HfMnIrSn (F-43m)

HfMnIrSn was derived from TiMnIrSn (F-43m) by replacing Ti by Hf.

Method
VASP relaxed the cell in r2SCAN, with PBE PAW potentials (Mn_pv, Sn_d, Hf_pv, Ir), a 500 eV cutoff, Gaussian smearing of 0.02 eV. A copy was also relaxed with the hybrid HSE06 (VASP) and PBEsol (VASP).

Computing times, on virtual CPUs of a shared AMD EPYC server
Method | k-points | One run
r2SCAN (VASP) | 11×11×11 | not given
r2SCAN (GPAW) | 11×11×11 | 2.2 min on 2 CPUs
PBEsol (VASP) | 11×11×11 | not given
MVS (VASP) | 11×11×11 | not given
SCAN (GPAW) | 11×11×11 | 2.6 min on 2 CPUs
PBE0 (VASP) | 4×4×4 | not given
HSE06 (VASP) | 4×4×4 | not given
RPA@r2SCAN (VASP) | n/a | not given
PBEsol+DMFT (w2dynamics) | 16×16×16 | not given
One run is the wall time to compute the 4-atom cell from scratch, at fixed geometry with those k-points, plus any analysis of its bands, orbitals and charges, which differs between methods. Semilocal runs correct the energies, forces and stresses of PBE0 (VASP) and HSE06 (VASP) for a coarse k-mesh, and a single run's time leaves them out. The RPA's time for a cell covers about twenty starts of its program, on the primitive cell and several k-meshes, which count as one run. DMFT's k-points and times are for primitive cells, which can have fewer atoms, and one run covers its bands and all the iterations of its loop.

The properties listed below are for a state with no moment on Mn. Spin-orbit coupling is left out of the properties listed below, though the crystal holds Ir. The formation energy's elemental references include antiferromagnetic fcc Mn. The HSE06 k-mesh is coarse, which can put its gap about 0.1 eV off.

Properties
Property | r2SCAN | HSE06 | PBEsol
Band gap (eV) | 0.58 | 1.29 | 0.16
Formation energy (eV/atom) | −0.401 | −0.301 | −0.443
Volume per atom (Å³) | 16.04 | 15.98 | 15.75
Bulk modulus (GPa) | 210 | n/a | 213

In r2SCAN the gap is indirect; the conduction edge is mainly Ir d. PBE0 typically makes a semiconductor's gap 0.5 eV too wide. The hybrid PBE0 in the program VASP disagrees on the band gap, giving 1.96 eV. The machine-learned potential MACE-MPA-0 disagrees on the bulk modulus, giving 148 GPa. Dynamical mean-field theory (PBEsol+DMFT in w2dynamics; U = 6 eV and J = 0.76 eV on Mn d) describes the paramagnet at 600 K. Such results depend on U and J. The paramagnet is a Fermi liquid. It has a mass enhancement of 1.7 and no large unscreened d moment.

Stability
At 0 K, PBEsol finds no imaginary vibration at the zone centre. The RPA's numerical error is about 5 meV per atom in a crystal with a clear gap and 15 in one without, or at times three times that, so it doesn't resolve smaller differences. Its formation energies count from magnetic elements whose own energies can be 0.1 to 0.2 eV per atom off. In RPA@r2SCAN (VASP), at the r2SCAN geometry, this crystal's formation energy from the elements is −0.487 eV/atom.

Structure
data_HfMnIrSn
_symmetry_space_group_name_H-M 'F-43m'
_symmetry_Int_Tables_number 216
_cell_length_a 6.354
_cell_length_b 6.354
_cell_length_c 6.354
_cell_angle_alpha 90
_cell_angle_beta 90
_cell_angle_gamma 90
loop_
_atom_site_label
_atom_site_fract_x
_atom_site_fract_y
_atom_site_fract_z
Hf1 0 0 0
Mn1 0.25 0.25 0.25
Sn1 0 0 0.5
Ir1 0.25 0.25 0.75